Relaxed structures: HfRuRhIn

In HfRuRhIn, every Ru atom was replaced by Ni, Cu or Pt. Each began in the structure of HfRuRhIn, and the atoms and the lattice relaxed within its symmetry.

HfRuRhIn (F-43m), relaxed in LDA (VASP):
{"group": "F-43m", "cell": {"a": 6.333}, "sites": [["Hf", "4a", 0, 0, 0], ["In", "4b", 0, 0, 0.5], ["Rh", "4d", 0.25, 0.25, 0.75], ["Ru", "4c", 0.25, 0.25, 0.25]]}

HfRuRhIn (F-43m), relaxed in SG4 (VASP):
{"group": "F-43m", "cell": {"a": 6.379}, "sites": [["Hf", "4a", 0, 0, 0], ["In", "4b", 0, 0, 0.5], ["Rh", "4d", 0.25, 0.25, 0.75], ["Ru", "4c", 0.25, 0.25, 0.25]]}

HfRuRhIn (F-43m), relaxed in HISS (our DFT code):
{"group": "F-43m", "cell": {"a": 6.385}, "sites": [["Hf", "4a", 0, 0, 0], ["In", "4b", 0, 0, 0.5], ["Rh", "4d", 0.25, 0.25, 0.75], ["Ru", "4c", 0.25, 0.25, 0.25]]}

HfRuRhIn (F-43m), relaxed in WC (SIESTA):
{"group": "F-43m", "cell": {"a": 6.407}, "sites": [["Hf", "4a", 0, 0, 0], ["In", "4b", 0, 0, 0.5], ["Rh", "4d", 0.25, 0.25, 0.75], ["Ru", "4c", 0.25, 0.25, 0.25]]}

HfNiRhIn (F-43m), relaxed in PBEsol (our DFT code):
{"group": "F-43m", "cell": {"a": 6.324}, "sites": [["Hf", "4a", 0, 0, 0], ["In", "4b", 0, 0, 0.5], ["Ni", "4c", 0.25, 0.25, 0.25], ["Rh", "4d", 0.25, 0.25, 0.75]]}

HfNiRhIn (F-43m), relaxed in HISS (our DFT code):
{"group": "F-43m", "cell": {"a": 6.337}, "sites": [["Hf", "4a", 0, 0, 0], ["In", "4b", 0, 0, 0.5], ["Ni", "4c", 0.25, 0.25, 0.25], ["Rh", "4d", 0.25, 0.25, 0.75]]}

HfNiRhIn (F-43m), relaxed in HSE06 (our DFT code):
{"group": "F-43m", "cell": {"a": 6.359}, "sites": [["Hf", "4a", 0, 0, 0], ["In", "4b", 0, 0, 0.5], ["Ni", "4c", 0.25, 0.25, 0.25], ["Rh", "4d", 0.25, 0.25, 0.75]]}

HfCuRhIn (F-43m), relaxed in PBEsol (our DFT code):
{"group": "F-43m", "cell": {"a": 6.381}, "sites": [["Cu", "4c", 0.25, 0.25, 0.25], ["Hf", "4a", 0, 0, 0], ["In", "4b", 0, 0, 0.5], ["Rh", "4d", 0.25, 0.25, 0.75]]}

HfCuRhIn (F-43m), relaxed in LDA (VASP):
{"group": "F-43m", "cell": {"a": 6.323}, "sites": [["Cu", "4c", 0.25, 0.25, 0.25], ["Hf", "4a", 0, 0, 0], ["In", "4b", 0, 0, 0.5], ["Rh", "4d", 0.25, 0.25, 0.75]]}

HfCuRhIn (F-43m), relaxed in SG4 (VASP):
{"group": "F-43m", "cell": {"a": 6.381}, "sites": [["Cu", "4c", 0.25, 0.25, 0.25], ["Hf", "4a", 0, 0, 0], ["In", "4b", 0, 0, 0.5], ["Rh", "4d", 0.25, 0.25, 0.75]]}

HfCuRhIn (F-43m), relaxed in HISS (our DFT code):
{"group": "F-43m", "cell": {"a": 6.411}, "sites": [["Cu", "4c", 0.25, 0.25, 0.25], ["Hf", "4a", 0, 0, 0], ["In", "4b", 0, 0, 0.5], ["Rh", "4d", 0.25, 0.25, 0.75]]}

HfCuRhIn (F-43m), relaxed in HSE06 (our DFT code):
{"group": "F-43m", "cell": {"a": 6.43}, "sites": [["Cu", "4c", 0.25, 0.25, 0.25], ["Hf", "4a", 0, 0, 0], ["In", "4b", 0, 0, 0.5], ["Rh", "4d", 0.25, 0.25, 0.75]]}

HfCuRhIn (F-43m), relaxed in WC (SIESTA):
{"group": "F-43m", "cell": {"a": 6.399}, "sites": [["Cu", "4c", 0.25, 0.25, 0.25], ["Hf", "4a", 0, 0, 0], ["In", "4b", 0, 0, 0.5], ["Rh", "4d", 0.25, 0.25, 0.75]]}

HfPtRhIn (F-43m), unstable to distortion according to a learned potential, relaxed in PBEsol (our DFT code):
{"group": "F-43m", "cell": {"a": 6.478}, "sites": [["Hf", "4a", 0, 0, 0], ["In", "4b", 0, 0, 0.5], ["Pt", "4c", 0.25, 0.25, 0.25], ["Rh", "4d", 0.25, 0.25, 0.75]]}

HfPtRhIn (F-43m), unstable to distortion according to a learned potential, relaxed in HISS (our DFT code):
{"group": "F-43m", "cell": {"a": 6.489}, "sites": [["Hf", "4a", 0, 0, 0], ["In", "4b", 0, 0, 0.5], ["Pt", "4c", 0.25, 0.25, 0.25], ["Rh", "4d", 0.25, 0.25, 0.75]]}

HfPtRhIn (F-43m), unstable to distortion according to a learned potential, relaxed in HSE06 (our DFT code):
{"group": "F-43m", "cell": {"a": 6.509}, "sites": [["Hf", "4a", 0, 0, 0], ["In", "4b", 0, 0, 0.5], ["Pt", "4c", 0.25, 0.25, 0.25], ["Rh", "4d", 0.25, 0.25, 0.75]]}

HfNiRhIn (F-43m), held on the lattice of HfRuRhIn, spin-polarized, relaxed in r2SCAN (our DFT code):
{"group": "F-43m", "cell": {"a": 6.417}, "sites": [["Hf", "4a", 0, 0, 0], ["In", "4b", 0, 0, 0.5], ["Ni", "4c", 0.25, 0.25, 0.25], ["Rh", "4d", 0.25, 0.25, 0.75]]}

HfNiRhIn (F-43m), held on the lattice of HfRuRhIn, spin-polarized, relaxed in PBEsol (our DFT code):
{"group": "F-43m", "cell": {"a": 6.382}, "sites": [["Hf", "4a", 0, 0, 0], ["In", "4b", 0, 0, 0.5], ["Ni", "4c", 0.25, 0.25, 0.25], ["Rh", "4d", 0.25, 0.25, 0.75]]}

HfNiRhIn (F-43m), held on the lattice of HfRuRhIn, spin-polarized, relaxed in HISS (our DFT code):
{"group": "F-43m", "cell": {"a": 6.385}, "sites": [["Hf", "4a", 0, 0, 0], ["In", "4b", 0, 0, 0.5], ["Ni", "4c", 0.25, 0.25, 0.25], ["Rh", "4d", 0.25, 0.25, 0.75]]}

HfNiRhIn (F-43m), held on the lattice of HfRuRhIn, spin-polarized, relaxed in HSE06 (our DFT code):
{"group": "F-43m", "cell": {"a": 6.406}, "sites": [["Hf", "4a", 0, 0, 0], ["In", "4b", 0, 0, 0.5], ["Ni", "4c", 0.25, 0.25, 0.25], ["Rh", "4d", 0.25, 0.25, 0.75]]}
